VNiCd (Amm2)

The starting structure is that of ScNiAl (Amm2), with Sc replaced by V, and Al replaced by Cd.

VASP relaxed the atoms and the lattice in PBE, with PBE PAW potentials (V_pv, Ni_pv, Cd), a 520 eV cutoff, Gaussian smearing of 0.1 eV and 5×3×3 k-points along the computed cell's own vectors. The spins are collinear and spin–orbit coupling is left out, so no moment has an orbital part. An atom's moment is the part within a sphere round it, so the atoms' moments needn't add up to the cell's. In a test, such moments on V to Ni lay typically 0.2 to 0.4 μB from measured ordered moments. In a test, a search of spin orders like the one below ended with antiparallel spins for three in four known antiferromagnets, and with parallel ones for seven in eight ferromagnets.

Computing times, on virtual CPUs of a shared Intel Xeon server
Method | k-points | Work | Runs | Total CPU time
PBE (VASP) | 5×3×3 | 1 cell of 24 atoms, relaxed | 11 | 13 h
A total includes any relaxation, mostly from another method's geometry, and further runs for band edges, spin states, other properties or references, whose cells and meshes can differ.

A machine-learned potential finds that the relaxed structure, once disturbed, distorts and gains about 186 meV per atom or more. The PBE formation energy is against the pure elements, each relaxed by the same method, and has no fitted corrections. In a test on known compounds, such values lay typically 0.05 eV per atom from measured enthalpies, and over 0.18 in one case of ten.

The crystal is orthorhombic (Amm2). Its 24-atom cell in JSON:
{"lattice_angstrom": [[0.0, 5.2295, 0.0], [0.0, 0.0, 8.5301], [8.721, 0.0, 0.0]], "species": ["V", "V", "V", "V", "V", "V", "V", "V", "Ni", "Ni", "Ni", "Ni", "Ni", "Ni", "Ni", "Ni", "Cd", "Cd", "Cd", "Cd", "Cd", "Cd", "Cd", "Cd"], "fractional": [[0.0, 0.3307, 0.7462], [0.0, 0.6557, 0.6279], [0.0, 0.6557, 0.3721], [0.0, 0.3307, 0.2538], [0.5, 0.8307, 0.7462], [0.5, 0.1557, 0.6279], [0.5, 0.1557, 0.3721], [0.5, 0.8307, 0.2538], [0.0, 0.8569, 0.0], [0.7694, 0.4065, 0.5], [0.2306, 0.4065, 0.5], [0.0, 0.1653, 0.5], [0.5, 0.3569, 0.0], [0.2694, 0.9065, 0.5], [0.7306, 0.9065, 0.5], [0.5, 0.6653, 0.5], [0.0, 0.9838, 0.7377], [0.0, 0.9838, 0.2623], [0.2462, 0.6121, 0.0], [0.7538, 0.6121, 0.0], [0.5, 0.4838, 0.7377], [0.5, 0.4838, 0.2623], [0.7462, 0.1121, 0.0], [0.2538, 0.1121, 0.0]]}

Spin moments in μB, in the same order of atoms:
PBE: 2.02 −0.68 0.68 −2.02 −2.02 0.68 −0.68 2.02 0.00 0.00 0.00 0.00 0.00 0.00 0.00 0.00 0.00 0.00 0.00 0.00 0.00 0.00 0.00 0.00

Property | Method and value
Net spin moment of the 24-atom cell | PBE gives 0.00 μB
Formation energy | PBE gives 0.310 eV/atom
Volume | PBE gives 16.21 Å³ per atom

In PBE the state given has antiparallel spins that cancel, and no gap or one of under 0.1 eV. Its spins started with sizes of 2.5 μB on some of the V. The cell was doubled to hold this order. The crystal was first relaxed from a start with parallel spins, and two other patterns of signs were then tried at that geometry. The lower lay 28 meV per atom of V below the first state, so it was relaxed in its turn and is the one given. The first had antiparallel spins that don't cancel, with a net moment of 8.49 μB for this cell. An order that wasn't tried may lie lower. The relaxation kept the symmetry of the atoms and their starting spins. Any distortions of under 0.02 Å were then averaged out.

As the formation energy is positive, the crystal is unstable against its elements in this method.